Relaxed structures: AuInZr2O6

In AuInZr2O6, every In atom was replaced by Al, Sc or Ga. Each began in the structure of AuInZr2O6, and the atoms and the lattice relaxed within its symmetry.

AuGaZr2O6 (Pmm2), held on the lattice of AuInZr2O6, relaxed in PBEsol (VASP):
{"group": "Pmm2", "cell": {"a": 3.886, "b": 8.863, "c": 3.894}, "sites": [["Au", "1a", 0, 0, 0.6589], ["Ga", "1b", 0, 0.5, 0.0106], ["O", "1c", 0.5, 0, 0.4976], ["O", "1d", 0.5, 0.5, 0.8048], ["O", "2g", 0, 0.3492, 0.3806], ["O", "2h", 0.5, 0.2074, 0.9705], ["Zr", "2h", 0.5, 0.2547, 0.4727]]}
